BeCu2SiTeSe3 (Pm)

This crystal was modelled from BeAg2SiTe4 (I-4) by replacing 75% of the Te by Se in an ordered pattern, then replacing Ag by Cu, then rearranging the Si and Cu atoms into a pattern of space group Pm.

How was it computed?
VASP relaxed the cell in PBEsol, with PBE PAW potentials (Be, Si, Cu, Se, Te), a 500 eV cutoff, Gaussian smearing of 0.1 eV. A copy was also relaxed with the machine-learned potential PET-OMat-S.

Computing times, on virtual CPUs of a shared Intel Xeon server
Method | k-points | One run
PBEsol (VASP) | 5×5×4 | not given
r2SCAN (GPAW) | 5×5×4 | 9.4 min on 8 CPUs
TASK (VASP) | 5×5×4 | not given
PET-OMat-S | n/a | under 1 s on 1 CPU
One run is the wall time to compute the 16-atom cell from scratch, at fixed geometry with those k-points, plus any analysis of its bands, orbitals and charges, which differs between methods.

The density of states is a broadened average over interpolated bands, and can be 20% or more from the value at the Fermi level itself.

What does the calculation predict?
Method | Formation energy (eV/atom) | Volume per atom (Å³) | Bulk modulus (GPa) | Density of states within 0.4 eV of E_F (states/eV per atom)
PBEsol | −0.229 | 20.88 | n/a | 0.29
PET-OMat-S | −0.240 | 21.79 | 56 | n/a

It has no band gap in PBEsol, and the states at the Fermi level are mainly Cu d and Se p.

What is known of its stability?
At 0 K, PET-OMat-S finds no imaginary vibration in a supercell of 64 atoms. In PBEsol another ordering, of space group P1, lies 102 meV/atom lower.

Where are the atoms?
The crystal is monoclinic (Pm). Its primitive cell in POSCAR format:
BeCu2SiTeSe3
1.0
2.7132 2.7868 -5.4654
2.7896 2.7538 5.4948
5.5397 -5.5017 -0.0552
Be Si Cu Se Te
2 2 4 6 2
Direct
0.484 0.4959 0.9997
0.0322 0.0481 0.4997
0.0154 0.487 0.7581
0.0154 0.487 0.2414
0.5021 0.002 0.2653
0.9962 0.0051 0.9997
0.4665 0.4862 0.4997
0.5021 0.002 0.7342
0.3837 0.6282 0.2382
0.8788 0.1208 0.7382
0.3837 0.6282 0.7612
0.8788 0.1208 0.2613
0.8642 0.6224 0.9997
0.363 0.1221 0.4997
0.3867 0.1343 0.9997
0.8699 0.6467 0.4997